Relaxed structures: NaSn2

The crystal structure of NaSn2 was changed from I4/mmm to Fd-3m or Fmmm. The composition was held, and the atoms and the lattice relaxed within each structure's symmetry.

NaSn2 (I4/mmm), unstable to distortion according to a learned potential, relaxed in PBE+D3(BJ) (VASP):
{"group": "I4/mmm", "cell": {"a": 3.949, "c": 10.201}, "sites": [["Na", "2a", 0, 0, 0], ["Sn", "4e", 0, 0, 0.3191]]}

NaSn2 (I4/mmm), unstable to distortion according to a learned potential, relaxed in PBE (SIESTA):
{"group": "I4/mmm", "cell": {"a": 4.044, "c": 10.522}, "sites": [["Na", "2a", 0, 0, 0], ["Sn", "4e", 0, 0, 0.3169]]}

NaSn2 (Fd-3m), unstable to distortion according to a learned potential, relaxed in PBE+D3(BJ) (VASP):
{"group": "Fd-3m", "origin": 2, "cell": {"a": 11.13}, "sites": [["Na", "16d", 0, 0, 0.5], ["Sn", "32e", 0.03, 0.03, 0.22]]}

NaSn2 (Fd-3m), unstable to distortion according to a learned potential, relaxed in PBE (SIESTA):
{"group": "Fd-3m", "origin": 2, "cell": {"a": 11.41}, "sites": [["Na", "16d", 0, 0, 0.5], ["Sn", "32e", 0.031, 0.031, 0.219]]}

NaSn2 (Fmmm), relaxed in PBE+D3(BJ) (VASP):
{"group": "Fmmm", "cell": {"a": 4.663, "b": 5.177, "c": 13.209}, "sites": [["Na", "4a", 0, 0, 0], ["Sn", "8i", 0, 0, 0.3259]]}

NaSn2 (Fmmm), relaxed in PBE (SIESTA):
{"group": "Fmmm", "cell": {"a": 4.743, "b": 5.434, "c": 13.511}, "sites": [["Na", "4a", 0, 0, 0], ["Sn", "8i", 0, 0, 0.3236]]}
